Relaxed structures from a DFT study of H on C's site in SiC (F-43m)

They can include metastable forms and reference structures, such as a clean host or a free molecule. Learned potentials proposed many of the starting structures, and made any amorphous part.

A periodic cell (C71HSi72, charge +1), relaxed in r2SCAN:
144
Lattice="-8.7134 -6.535 6.535 -8.7134 -6.535 -6.535 8.7134 -6.535 6.535" pbc="T T T"
C -9.853 -7.638 -5.425
Si -6.356 -6.592 -4.299
C -9.793 -9.793 -3.271
C -7.615 -7.571 -3.319
C -5.398 -5.435 -3.246
Si -10.884 -8.708 -2.182
Si -6.525 -8.703 -2.187
Si -4.321 -6.542 -2.154
C -11.963 -9.799 -1.091
C -7.624 -9.788 -1.102
C -3.292 -9.792 -1.1
C -9.794 -7.62 -1.096
C -5.447 -7.615 -1.093
C -3.251 -5.442 -1.079
Si -10.874 -10.89 -0.001
Si -6.539 -10.89 -0.003
Si -2.223 -10.878 -0.014
Si -8.709 -8.707 0.001
Si -4.369 -8.71 0.002
Si -0.005 -8.726 0.016
Si -6.539 -6.534 0.003
Si -2.17 -6.54 0.007
Si -4.363 -4.359 -0.001
Si 0.004 -4.355 0.005
Si -2.201 -2.183 0.001
Si -0.124 -12.99 0.087
H -15.324 -11.968 1.074
C -11.966 -11.981 1.089
C -7.627 -11.982 1.09
C -3.284 -11.982 1.089
C -9.794 -9.798 1.093
C -5.456 -9.799 1.091
C -1.137 -9.793 1.071
C -7.624 -7.621 1.093
C -3.278 -7.621 1.088
C 1.09 -7.635 1.087
C -5.448 -5.448 1.091
C -1.083 -5.447 1.089
C -3.278 -3.275 1.092
C 1.089 -3.258 1.092
Si -0.124 -10.979 2.099
Si -10.874 -13.071 2.18
Si -6.538 -13.075 2.181
Si -2.224 -13.084 2.194
Si -13.025 -10.881 2.187
Si -8.706 -10.883 2.189
Si -4.372 -10.892 2.179
Si -10.876 -8.705 2.187
Si -6.54 -8.709 2.188
Si -2.2 -8.711 2.18
Si 2.175 -8.727 2.166
Si -8.711 -6.532 2.182
Si -4.362 -6.535 2.182
Si 0.005 -6.539 2.175
Si -2.169 -4.354 2.173
Si 2.176 -4.357 2.176
Si -0.007 -2.17 2.165
C 1.082 -9.888 3.184
C -9.793 -16.342 3.277
C -11.965 -14.161 3.271
C -7.623 -14.176 3.282
C -3.291 -14.171 3.278
C -9.794 -11.98 3.274
C -5.457 -11.98 3.271
C -1.139 -12.001 3.283
C -11.962 -9.796 3.277
C -7.629 -9.779 3.295
C -3.282 -9.803 3.269
C -9.798 -7.612 3.282
C -5.455 -7.619 3.281
C -1.084 -7.638 3.254
C 3.259 -7.637 3.26
C -3.249 -5.452 3.258
C 1.09 -5.447 3.263
C 3.266 -3.261 3.259
Si 2.173 -10.904 4.345
Si 0 -8.753 4.318
Si -2.16 -6.543 4.349
Si 2.174 -6.543 4.35
Si -4.317 -4.349 4.331
Si -10.885 -15.254 4.362
Si -6.525 -15.261 4.367
Si -8.708 -13.074 4.364
Si -4.37 -13.069 4.36
Si -0.006 -13.055 4.351
Si -10.875 -10.885 4.366
Si -6.54 -10.886 4.364
Si -2.201 -10.891 4.362
Si -8.714 -8.676 4.396
Si -4.362 -8.712 4.36
Si 4.351 -8.716 4.354
Si -6.54 -6.523 4.369
Si 0.006 -4.355 4.351
Si 4.344 -4.358 4.353
C -9.85 -18.497 5.436
C 1.09 -11.984 5.439
C -1.084 -9.815 5.433
C 3.26 -9.811 5.433
C -3.248 -7.633 5.438
C 1.085 -7.65 5.42
C 5.433 -7.627 5.444
C -5.389 -5.456 5.416
C -1.08 -5.447 5.442
C 3.258 -5.448 5.441
C -7.613 -16.395 5.502
C -9.793 -14.171 5.451
C -5.447 -14.165 5.453
C -7.625 -11.981 5.451
C -3.28 -11.982 5.451
C -9.798 -9.791 5.461
C -5.456 -9.79 5.454
C -7.632 -7.54 5.531
Si -6.34 -17.368 6.475
Si -4.318 -15.222 6.528
Si -6.537 -13.071 6.538
Si -2.171 -13.062 6.532
Si -4.362 -10.889 6.537
Si 0.003 -10.895 6.532
Si -6.54 -8.7 6.547
Si -2.161 -8.721 6.529
Si 2.174 -8.721 6.526
Si -4.311 -6.544 6.524
Si 0.008 -6.546 6.525
Si 4.343 -6.537 6.533
C -5.39 -16.309 7.632
C -3.249 -14.148 7.629
C -5.449 -11.98 7.624
C -1.083 -11.98 7.625
C -3.252 -9.81 7.62
C 1.09 -9.808 7.622
C -5.397 -7.644 7.614
C -1.08 -7.629 7.623
C 3.258 -7.63 7.621
Si -4.362 -13.071 8.712
Si -2.171 -10.898 8.717
Si 2.175 -10.895 8.713
Si -4.321 -8.736 8.722
Si 0.005 -8.721 8.714
Si 4.344 -8.718 8.711
C -3.278 -11.979 9.797
C 1.089 -11.979 9.811
C 3.267 -9.812 9.807
Si -2.2 -13.07 10.889
Si -0.005 -10.908 10.902

A periodic cell (C71HSi72, atomic moments summing to 0.5 μB), relaxed in r2SCAN:
144
Lattice="-8.7134 -6.535 6.535 -8.7134 -6.535 -6.535 8.7134 -6.535 6.535" pbc="T T T"
Si -8.713 -8.71 -4.353
Si -6.656 -6.414 -4.266
C -9.801 -9.801 -3.266
C -5.457 -9.79 -3.268
C -7.648 -7.632 -3.228
C -5.44 -5.425 -3.227
Si -8.715 -10.892 -2.176
Si -4.356 -10.882 -2.182
Si -10.891 -8.712 -2.177
Si -6.54 -8.712 -2.166
Si -4.359 -6.532 -2.166
Si -8.731 -6.551 -2.14
C -5.442 -11.975 -1.094
C -11.98 -9.803 -1.095
C -7.627 -9.806 -1.083
C -3.257 -9.806 -1.083
C -9.816 -7.633 -1.065
C -5.444 -7.626 -1.08
C -3.263 -5.451 -1.079
Si -13.094 -13.051 -0.004
Si -8.715 -13.069 0.001
Si -4.351 -13.063 -0.004
Si -10.898 -10.897 -0.004
Si -6.534 -10.893 0
Si -2.157 -10.909 -0.002
Si -8.719 -8.722 0.009
Si -4.347 -8.719 0.003
Si -6.534 -6.536 0.007
Si -2.167 -6.543 0.002
Si -4.348 -4.357 0.009
Si -2.181 -2.181 -0.01
C -9.81 -14.154 1.089
C -14.253 -14.068 1.09
C -5.44 -14.145 1.088
C -11.993 -11.979 1.089
C -7.625 -11.979 1.084
C -3.257 -11.981 1.09
C -0.997 -9.891 1.091
C -9.81 -9.813 1.088
C -5.441 -9.806 1.087
C -3.236 -7.652 1.091
C -7.628 -7.625 1.089
C 1.09 -7.629 1.087
C -5.436 -5.453 1.091
C -1.079 -5.448 1.086
C -3.261 -3.266 1.089
C 1.086 -3.261 1.088
C -1.093 -1.095 1.083
Si -13.119 -15.202 2.177
Si -8.716 -15.241 2.173
Si -10.902 -13.068 2.177
Si -6.533 -13.058 2.174
Si -2.171 -13.07 2.181
Si -13.08 -10.892 2.182
Si -8.719 -10.9 2.174
Si -4.35 -10.892 2.177
Si -2.132 -8.757 2.178
Si -10.9 -8.72 2.171
Si -6.535 -8.718 2.171
Si 2.173 -8.717 2.182
Si -4.338 -6.549 2.172
Si 0.005 -6.538 2.178
Si -2.166 -4.356 2.17
Si 2.172 -4.353 2.178
Si 0.116 -11.015 2.267
C -3.248 -5.451 3.25
C -11.995 -14.152 3.268
C -3.263 -14.156 3.267
C -7.625 -14.143 3.252
C -9.809 -11.985 3.268
C -5.444 -11.973 3.269
C -1.098 -12.002 3.307
C -11.988 -9.803 3.267
C -7.627 -9.812 3.252
C -3.256 -9.808 3.267
C 1.109 -9.796 3.305
C -9.812 -7.628 3.251
C -5.44 -7.631 3.254
C -1.078 -7.636 3.268
C 3.264 -7.627 3.267
C 1.089 -5.447 3.271
Si -6.527 -15.226 4.326
Si -8.723 -8.729 4.329
Si -6.531 -6.538 4.335
Si -4.333 -4.35 4.324
Si -10.896 -15.248 4.353
Si -8.716 -13.072 4.356
Si -4.354 -13.063 4.356
Si -10.898 -10.896 4.357
Si -6.537 -10.884 4.357
Si -2.179 -10.893 4.368
Si 2.193 -10.874 4.395
Si -4.355 -8.712 4.353
Si 0.003 -8.715 4.37
Si 4.354 -8.713 4.359
Si -2.18 -6.544 4.353
Si 2.179 -6.535 4.36
C -7.62 -16.303 5.395
C -9.8 -14.17 5.449
C -5.445 -14.154 5.438
C -7.626 -11.979 5.441
C -9.805 -9.805 5.437
C -5.452 -9.788 5.449
C -7.629 -7.649 5.399
C 5.445 -7.621 5.439
C -1.093 -5.452 5.442
C -5.411 -5.441 5.39
C -3.276 -11.974 5.455
C 1.088 -11.98 5.459
C -1.095 -9.8 5.455
C 3.278 -9.791 5.47
C -3.28 -7.62 5.452
C 1.091 -7.62 5.453
Si -6.478 -17.374 6.419
Si -8.769 -6.582 6.436
Si -8.695 -15.266 6.532
Si -4.358 -15.245 6.525
Si -6.539 -13.07 6.53
Si -2.191 -13.067 6.542
Si -8.713 -10.889 6.531
Si -4.371 -10.881 6.537
Si -0.004 -10.888 6.543
Si -6.557 -8.692 6.533
Si -2.19 -8.705 6.538
Si 2.182 -8.704 6.546
H -7.61 -18.499 6.686
C -5.449 -16.335 7.618
C -3.277 -14.16 7.624
C -5.458 -11.978 7.62
C -1.103 -11.972 7.625
C -3.301 -9.774 7.626
C 1.09 -9.799 7.626
Si -4.371 -13.07 8.706
Si -0.008 -13.067 8.708
Si -2.199 -10.875 8.707
Si 2.185 -10.891 8.709
Si 4.364 -8.704 8.705
C -3.287 -11.976 9.785
C 1.088 -11.98 9.793
C -1.097 -9.795 9.791
C 3.277 -9.794 9.786
Si -2.199 -13.074 10.861
Si -0.004 -10.886 10.872
C -1.12 -11.982 11.931

A periodic cell (C71HSi72, charge +2, atomic moments summing to 0.4 μB), relaxed in r2SCAN:
144
Lattice="-8.7134 -6.535 6.535 -8.7134 -6.535 -6.535 8.7134 -6.535 6.535" pbc="T T T"
C -9.837 -7.635 -5.427
Si -6.377 -6.606 -4.284
C -9.798 -9.794 -3.27
C -5.449 -9.794 -3.274
C -7.626 -7.578 -3.311
C -5.42 -5.429 -3.258
Si -10.887 -8.707 -2.181
Si -6.527 -8.709 -2.18
Si -4.33 -6.542 -2.159
C -11.971 -9.799 -1.09
C -7.625 -9.789 -1.1
C -3.28 -9.796 -1.093
C -9.798 -7.619 -1.094
C -5.449 -7.615 -1.094
C -3.261 -5.441 -1.084
Si -10.878 -10.888 -0.001
Si -6.54 -10.888 -0.002
Si -2.216 -10.885 -0.004
Si -8.712 -8.709 0.001
Si -4.367 -8.711 0.001
Si 0 -8.708 0.009
Si -6.538 -6.534 0.006
Si -2.174 -6.535 0.004
Si -4.363 -4.358 0.001
Si 0 -4.359 0.003
Si -2.209 -2.195 -0.009
H -15.625 -11.967 1.074
C -11.972 -11.979 1.089
C -7.626 -11.98 1.09
C -3.281 -11.979 1.089
C -9.799 -9.798 1.091
C -5.453 -9.798 1.09
C -1.121 -9.79 1.073
C -7.626 -7.621 1.091
C -3.278 -7.618 1.086
C 1.088 -7.627 1.09
C -5.449 -5.445 1.09
C -1.089 -5.445 1.09
C -3.277 -3.272 1.094
C 1.087 -3.262 1.091
Si -10.879 -13.069 2.179
Si -6.539 -13.072 2.181
Si -2.217 -13.073 2.185
Si -13.033 -10.883 2.184
Si -8.711 -10.889 2.182
Si -4.374 -10.89 2.18
Si -10.884 -8.709 2.179
Si -6.54 -8.71 2.181
Si -2.208 -8.694 2.189
Si 2.176 -8.707 2.171
Si -4.363 -6.531 2.18
Si 0 -6.531 2.178
Si -2.174 -4.355 2.177
Si 2.175 -4.358 2.178
Si -0.002 -2.182 2.171
Si -0.167 -10.814 2.26
C 1.09 -9.84 3.232
C -9.798 -16.34 3.274
C -11.972 -14.158 3.27
C -7.625 -14.171 3.28
C -3.281 -14.163 3.273
C -9.799 -11.98 3.272
C -5.453 -11.98 3.271
C -1.123 -11.997 3.283
C -11.97 -9.796 3.274
C -7.627 -9.792 3.28
C -3.28 -9.8 3.27
C -9.803 -7.616 3.274
C -5.453 -7.62 3.275
C -1.089 -7.628 3.261
C 3.26 -7.629 3.264
C -3.26 -5.448 3.263
C 1.087 -5.444 3.266
Si -6.538 -6.524 4.349
Si -4.329 -4.346 4.337
Si -10.886 -15.251 4.361
Si -6.527 -15.252 4.361
Si -8.711 -13.07 4.36
Si -4.368 -13.07 4.359
Si -0.001 -13.06 4.365
Si -10.883 -10.89 4.36
Si -6.54 -10.891 4.361
Si -2.209 -10.88 4.377
Si 2.175 -10.899 4.366
Si -8.725 -8.71 4.359
Si -4.365 -8.709 4.361
Si -0.01 -8.714 4.355
Si 4.348 -8.715 4.354
Si -2.169 -6.534 4.355
Si 2.174 -6.534 4.354
Si 0.002 -4.354 4.355
Si 4.346 -4.355 4.356
C -9.834 -18.497 5.435
C -7.627 -11.98 5.45
C 1.088 -11.98 5.445
C -1.089 -9.807 5.441
C 3.261 -9.805 5.44
C -3.257 -7.629 5.44
C 1.087 -7.633 5.435
C 5.434 -7.624 5.444
C -5.415 -5.459 5.431
C -1.085 -5.444 5.444
C 3.261 -5.444 5.443
C -7.624 -16.383 5.491
C -9.798 -14.165 5.451
C -5.449 -14.164 5.453
C -3.279 -11.983 5.451
C -9.803 -9.796 5.455
C -5.454 -9.795 5.451
C -7.624 -7.585 5.484
Si -6.373 -17.358 6.466
Si -4.33 -15.228 6.527
Si -6.538 -13.066 6.536
Si -2.175 -13.066 6.535
Si -4.364 -10.89 6.539
Si -0.001 -10.891 6.539
Si -6.539 -8.719 6.543
Si -2.17 -8.714 6.536
Si 2.173 -8.715 6.534
Si 8.545 -6.615 6.457
Si -4.319 -6.539 6.527
Si 0.002 -6.535 6.533
Si 4.34 -6.535 6.534
C -5.416 -16.324 7.639
C -3.261 -14.153 7.628
C -5.45 -11.979 7.625
C -1.09 -11.979 7.625
C -3.262 -9.804 7.621
C 1.087 -9.803 7.624
C -5.42 -7.631 7.609
C -1.086 -7.625 7.625
C 3.261 -7.626 7.624
Si -4.364 -13.069 8.711
Si -0.001 -13.068 8.711
Si -2.175 -10.893 8.714
Si 2.175 -10.89 8.71
Si -4.33 -8.729 8.723
Si 0.002 -8.715 8.714
Si 4.345 -8.713 8.714
C -3.279 -11.976 9.798
C 1.087 -11.979 9.805
C 3.265 -9.808 9.808
Si -2.208 -13.077 10.874
Si 0 -10.898 10.886

A periodic cell (C71HSi72, charge +3), relaxed in r2SCAN:
144
Lattice="-8.7134 -6.535 6.535 -8.7134 -6.535 -6.535 8.7134 -6.535 6.535" pbc="T T T"
C -9.797 -7.617 -5.433
Si -6.36 -6.699 -4.191
C -9.8 -9.797 -3.27
C -7.635 -7.618 -3.273
C -5.443 -5.433 -3.267
Si -4.357 -10.898 -2.17
Si -10.889 -8.71 -2.18
Si -6.516 -8.741 -2.15
Si -8.709 -6.53 -2.154
Si -4.327 -6.554 -2.149
C -9.799 -11.978 -1.089
C -11.978 -9.802 -1.088
C -7.629 -9.803 -1.088
C -3.264 -9.805 -1.086
C -9.8 -7.621 -1.093
C -5.444 -7.625 -1.085
C -3.264 -5.441 -1.087
Si -13.046 -13.063 0.002
Si -8.712 -13.066 0.004
Si -10.881 -10.889 -0.001
Si -6.535 -10.894 0.003
Si -2.203 -10.896 0.006
Si -8.712 -8.711 0.003
Si -4.357 -8.721 0.007
Si -6.533 -6.536 0.01
Si -2.174 -6.535 0.003
Si -4.359 -4.357 0.001
Si -0.001 -4.366 0
Si -2.205 -2.205 -0.02
H 1.241 -11.845 0.949
C -9.798 -14.159 1.092
C -11.974 -11.981 1.091
C -7.623 -11.981 1.09
C -3.273 -11.981 1.09
C -9.799 -9.802 1.088
C -5.448 -9.802 1.091
C -1.089 -9.802 1.079
C -7.624 -7.623 1.09
C -3.27 -7.622 1.086
C 1.089 -7.621 1.091
C -5.443 -5.445 1.09
C -1.092 -5.445 1.091
C -3.269 -3.267 1.095
C 1.09 -3.271 1.09
Si -4.36 -15.243 2.177
Si -10.879 -13.07 2.18
Si -6.536 -13.069 2.179
Si -2.204 -13.065 2.175
Si -13.046 -10.892 2.173
Si -8.712 -10.894 2.176
Si -4.369 -10.891 2.182
Si -10.891 -8.72 2.171
Si -6.535 -8.711 2.176
Si -2.206 -8.684 2.199
Si 2.18 -8.69 2.174
Si -8.714 -6.535 2.171
Si -4.359 -6.531 2.181
Si 0 -6.527 2.18
Si -2.176 -4.356 2.18
Si 2.18 -4.366 2.18
Si 0.005 -2.201 2.174
Si -0.167 -10.716 2.348
C -11.975 -14.16 3.27
C -7.627 -14.16 3.27
C -3.265 -14.157 3.266
C -9.798 -11.982 3.269
C -5.449 -11.98 3.27
C -1.084 -11.993 3.263
C -11.981 -9.805 3.266
C -7.617 -9.804 3.266
C -3.272 -9.8 3.27
C 1.102 -9.801 3.268
C -9.803 -7.625 3.264
C -5.446 -7.622 3.27
C -1.09 -7.62 3.27
C 3.267 -7.626 3.267
C -3.267 -5.447 3.27
C 1.09 -5.446 3.267
C 3.27 -3.27 3.269
Si -6.524 -15.232 4.341
Si -10.889 -10.897 4.35
Si -8.729 -8.742 4.328
Si -6.534 -6.529 4.335
Si -4.34 -4.342 4.342
Si -10.884 -15.253 4.362
Si -8.711 -13.069 4.359
Si -4.36 -13.067 4.352
Si -6.535 -10.894 4.36
Si -2.206 -10.871 4.385
Si 2.175 -10.895 4.381
Si -4.362 -8.707 4.363
Si -0.016 -8.683 4.386
Si 4.352 -8.718 4.352
Si -2.178 -6.527 4.364
Si 2.178 -6.532 4.355
Si 0.001 -4.358 4.355
C -9.803 -18.504 5.447
C -9.801 -14.162 5.449
C -5.447 -14.159 5.447
C -7.624 -11.981 5.448
C -3.27 -11.985 5.446
C -9.802 -9.805 5.445
C -5.447 -9.798 5.449
C -1.089 -9.801 5.45
C 3.266 -9.805 5.443
C -7.611 -7.623 5.446
C -3.268 -7.621 5.449
C 1.096 -7.622 5.449
C 5.442 -7.625 5.445
C 3.265 -5.447 5.447
C -7.636 -16.344 5.453
C 1.09 -11.981 5.451
C -5.45 -5.458 5.452
Si -6.436 -17.329 6.438
Si -8.879 -6.702 6.361
Si -8.708 -15.226 6.536
Si -4.341 -15.232 6.521
Si -6.534 -13.063 6.534
Si -2.177 -13.07 6.536
Si -4.359 -10.891 6.537
Si -0.001 -10.89 6.545
Si -6.538 -8.737 6.54
Si -2.176 -8.705 6.542
Si 2.178 -8.715 6.539
Si 4.345 -6.537 6.535
C -5.45 -16.343 7.637
C -3.267 -14.161 7.626
C -5.443 -11.981 7.624
C -1.092 -11.981 7.624
C -3.264 -9.804 7.62
C 1.089 -9.803 7.625
C -5.443 -7.623 7.613
C 3.265 -7.625 7.624
Si -4.359 -13.072 8.71
Si -2.174 -10.893 8.714
Si 2.18 -10.89 8.708
Si -4.327 -8.741 8.734
Si 0.002 -8.714 8.713
C -3.27 -11.977 9.801
C 1.089 -11.981 9.8
C -1.087 -9.805 9.806
C 3.267 -9.803 9.803
Si -2.206 -13.089 10.864
Si 0.006 -10.892 10.871

A periodic cell (C71HSi72, charge +2, atomic moments summing to 0.5 μB), relaxed in r2SCAN:
144
Lattice="-8.7134 -6.535 6.535 -8.7134 -6.535 -6.535 8.7134 -6.535 6.535" pbc="T T T"
C -9.792 -7.606 -5.431
Si -6.39 -6.658 -4.275
C -9.799 -9.795 -3.271
C -7.633 -7.601 -3.287
C -5.45 -5.432 -3.277
Si -4.359 -10.894 -2.172
Si -10.888 -8.708 -2.181
Si -6.524 -8.721 -2.167
Si -4.342 -6.546 -2.164
C -9.8 -11.976 -1.088
C -11.976 -9.801 -1.09
C -7.627 -9.796 -1.093
C -3.268 -9.803 -1.087
C -9.8 -7.622 -1.092
C -5.448 -7.619 -1.089
C -3.267 -5.441 -1.091
Si -8.713 -13.066 0.005
Si -4.366 -13.068 0.002
Si -10.882 -10.889 0
Si -6.536 -10.891 0
Si -2.198 -10.883 0.016
Si -8.713 -8.709 0.001
Si -4.359 -8.713 0.003
Si -0.006 -8.703 0.016
Si -6.536 -6.53 0.005
Si -2.178 -6.535 0.001
Si -4.359 -4.353 -0.002
Si -2.193 -2.189 -0.012
C -9.8 -14.158 1.094
C -11.975 -11.981 1.089
C -7.623 -11.979 1.091
C -3.275 -11.978 1.092
C -9.799 -9.8 1.09
C -5.448 -9.801 1.088
C -1.125 -9.773 1.095
C -7.623 -7.623 1.089
C -3.28 -7.612 1.087
C 1.087 -7.624 1.092
C -5.447 -5.438 1.089
C -1.089 -5.445 1.086
C -3.265 -3.262 1.092
C 1.091 -3.268 1.089
H 0.647 -11.738 1.367
Si -4.36 -15.242 2.177
Si -10.882 -13.07 2.182
Si -6.536 -13.07 2.18
Si -2.2 -13.055 2.189
Si -13.05 -10.893 2.175
Si -8.712 -10.893 2.177
Si -4.366 -10.887 2.183
Si -10.889 -8.717 2.176
Si -6.533 -8.712 2.175
Si -2.209 -8.684 2.191
Si 2.165 -8.705 2.182
Si -8.712 -6.536 2.173
Si -4.36 -6.526 2.175
Si -0.003 -6.531 2.181
Si -2.171 -4.353 2.173
Si 2.177 -4.362 2.183
Si 0.006 -2.189 2.175
Si -0.142 -10.789 2.29
C -9.799 -16.341 3.274
C -11.977 -14.16 3.27
C -7.627 -14.163 3.274
C -3.269 -14.158 3.268
C -9.799 -11.981 3.271
C -5.449 -11.982 3.269
C -1.132 -11.977 3.304
C -11.98 -9.803 3.268
C -7.618 -9.804 3.266
C -3.277 -9.797 3.273
C 1.081 -9.793 3.278
C -9.8 -7.623 3.269
C -5.443 -7.623 3.265
C -1.094 -7.619 3.27
C 3.264 -7.629 3.267
C -3.257 -5.444 3.26
C 1.087 -5.446 3.269
C 3.268 -3.267 3.268
Si -8.722 -8.734 4.336
Si -6.527 -6.535 4.331
Si -4.328 -4.344 4.331
Si -10.887 -15.251 4.363
Si -6.524 -15.238 4.35
Si -8.712 -13.07 4.361
Si -4.361 -13.067 4.358
Si -0.008 -13.053 4.369
Si -10.889 -10.894 4.353
Si -6.534 -10.895 4.359
Si -2.213 -10.88 4.389
Si 2.164 -10.888 4.366
Si -4.36 -8.71 4.36
Si -0.013 -8.694 4.377
Si 4.352 -8.716 4.355
Si -2.173 -6.529 4.359
Si 2.174 -6.535 4.358
Si 0 -4.355 4.355
C -9.8 -14.163 5.449
C -7.622 -11.981 5.448
C 1.087 -11.978 5.448
C -9.8 -9.8 5.447
C -5.444 -9.803 5.448
C 3.264 -9.804 5.441
C -7.603 -7.63 5.439
C -3.26 -7.626 5.445
C 5.443 -7.622 5.448
C -5.415 -5.467 5.421
C 3.264 -5.446 5.445
C -9.792 -18.501 5.462
C -7.632 -16.357 5.467
C -5.448 -14.16 5.451
C -3.283 -11.984 5.461
C -1.094 -9.8 5.452
C 1.088 -7.62 5.451
Si -6.393 -17.353 6.412
Si -8.815 -6.661 6.408
Si -4.343 -15.236 6.524
Si -6.536 -13.066 6.54
Si -2.179 -13.07 6.536
Si -8.711 -10.897 6.534
Si -4.363 -10.895 6.545
Si -0.004 -10.889 6.54
Si -6.529 -8.737 6.535
Si -2.173 -8.711 6.542
Si 2.175 -8.713 6.536
Si -4.324 -6.539 6.529
C -5.451 -16.348 7.637
C -3.268 -14.162 7.629
C -5.448 -11.982 7.633
C -1.089 -11.984 7.625
C -3.259 -9.81 7.625
C 1.087 -9.802 7.625
C -5.418 -7.645 7.604
C 3.264 -7.625 7.624
Si -4.359 -13.073 8.717
Si -2.172 -10.897 8.716
Si 2.177 -10.887 8.708
Si -4.329 -8.739 8.727
Si 0 -8.714 8.715
C -3.266 -11.979 9.808
C 1.091 -11.981 9.802
C 3.268 -9.803 9.803
Si -2.193 -13.083 10.881
Si 0.006 -10.895 10.881

A periodic cell (C35HSi36, charge +3), relaxed in HSE06:
72
Lattice="0 -4.3567 8.7134 8.7134 0 4.3567 -4.3567 8.7134 0" pbc="T T T"
H 1.291 1.071 1.117
C -1.078 3.267 1.082
Si -2.198 4.381 2.201
Si 0.017 6.533 2.187
Si 2.305 -0.1 2.291
Si -0.169 2.36 2.364
C 1.08 -1.067 3.256
C -1.083 1.083 3.271
C 3.267 1.11 3.266
C 1.11 3.272 3.273
C 3.274 5.448 3.273
C -1.083 5.454 3.27
C 1.092 7.633 3.272
Si 2.163 6.519 4.346
Si 0.009 0.009 4.384
Si 4.369 -0.001 4.374
Si -2.197 2.201 4.387
Si 2.182 2.179 4.388
Si 6.519 2.178 4.37
Si -0.008 4.382 4.385
Si 4.361 4.353 4.362
Si -2.166 6.535 4.368
C 3.271 3.271 5.448
C 5.451 5.449 5.445
C -3.264 5.455 5.444
C 3.27 -1.085 5.451
C 1.089 1.092 5.46
C 5.442 1.097 5.453
C -1.085 3.274 5.455
C 1.102 5.451 5.453
C 3.278 7.636 5.462
Si 0.011 -2.173 6.521
Si 4.38 -2.16 6.529
Si 2.196 0.019 6.535
Si 6.518 0.012 6.535
Si 4.352 2.188 6.544
Si -2.175 4.371 6.52
Si 2.192 4.36 6.543
Si 4.365 6.522 6.537
Si 0.007 2.188 6.551
C 1.08 -1.098 7.648
C 5.453 -1.082 7.63
C -1.082 1.095 7.634
C 3.271 1.091 7.635
C -3.246 3.278 7.63
C 1.097 3.276 7.629
C 5.449 3.27 7.63
C -1.086 5.441 7.634
C 3.276 5.455 7.626
Si 2.32 -2.049 8.599
Si 6.552 -2.169 8.715
Si 0.01 0.027 8.725
Si 4.374 0.017 8.709
Si -2.172 2.165 8.722
Si 2.186 2.191 8.715
Si 0.032 4.366 8.717
Si 4.358 4.365 8.712
C 5.458 -3.254 9.806
C 3.269 -1.089 9.829
C 7.633 -1.082 9.81
C 1.096 1.101 9.807
C 5.454 1.088 9.818
C -1.088 3.284 9.79
C 3.277 3.275 9.808
Si 4.386 -2.173 10.9
Si 2.181 0.025 10.893
Si 6.547 0.002 10.906
Si 4.348 2.162 10.874
Si 2.169 4.35 10.873
C 7.636 -3.246 11.992
C 5.456 -1.087 11.991
Si 4.192 4.187 12.899

A periodic cell (C35HSi36, charge +2, net moment 1 μB), relaxed in HSE06:
72
Lattice="0 -4.3567 8.7134 8.7134 0 4.3567 -4.3567 8.7134 0" pbc="T T T"
C -1.121 3.291 1.085
Si -2.211 4.383 2.194
Si 2.175 4.36 2.18
Si 0.017 6.519 2.189
Si 2.336 -0.072 2.258
Si -0.173 2.268 2.277
C 1.087 -1.042 3.234
C -1.124 1.084 3.302
C 3.286 1.11 3.28
C 1.086 3.241 3.25
C 3.258 5.447 3.274
C -1.095 5.451 3.27
C 1.085 7.626 3.272
Si 4.179 8.623 4.271
Si -0.001 0.015 4.374
Si 4.373 0 4.379
Si 2.175 2.177 4.375
Si 6.51 2.192 4.364
Si -0.018 4.356 4.365
Si 4.351 4.362 4.361
Si -2.172 6.545 4.362
Si 2.156 6.517 4.351
C 3.263 3.271 5.445
C 1.092 5.437 5.441
C -3.272 5.463 5.443
C 5.432 5.462 5.447
C 3.268 -1.084 5.451
C 1.087 1.086 5.463
C 5.442 1.1 5.456
C -1.099 3.272 5.46
C 3.233 7.618 5.47
Si 0.001 -2.174 6.535
Si 2.189 0.004 6.548
Si -0.001 2.184 6.548
Si 4.348 2.189 6.542
Si -2.184 4.376 6.532
Si 2.185 4.36 6.539
Si 0.023 6.545 6.521
Si 4.35 6.54 6.535
Si 6.51 0.009 6.55
C 5.442 -1.083 7.634
C -1.087 1.095 7.636
C 3.269 1.091 7.633
C 1.099 3.268 7.625
C 5.434 3.277 7.633
C -1.061 5.438 7.607
C 3.268 5.46 7.627
C 1.09 -1.123 7.671
C -3.272 3.308 7.661
Si 2.344 -2.101 8.642
Si 6.542 -2.167 8.719
Si -0.001 0.01 8.729
Si 4.373 0.027 8.718
Si -2.182 2.177 8.723
Si 2.182 2.182 8.718
Si 6.505 2.201 8.745
Si 0.031 4.358 8.706
Si 4.347 4.369 8.718
H 1.788 -3.257 9.762
C 5.446 -3.257 9.801
C 3.292 -1.07 9.825
C 7.631 -1.08 9.811
C 1.093 1.087 9.808
C 5.438 1.103 9.832
C -1.067 3.262 9.789
C 3.264 3.276 9.811
Si 4.386 -2.164 10.9
Si 6.54 0.01 10.903
Si 4.336 2.181 10.898
Si 2.158 4.353 10.878
C 7.598 -3.243 11.976
C 5.447 -1.075 11.989
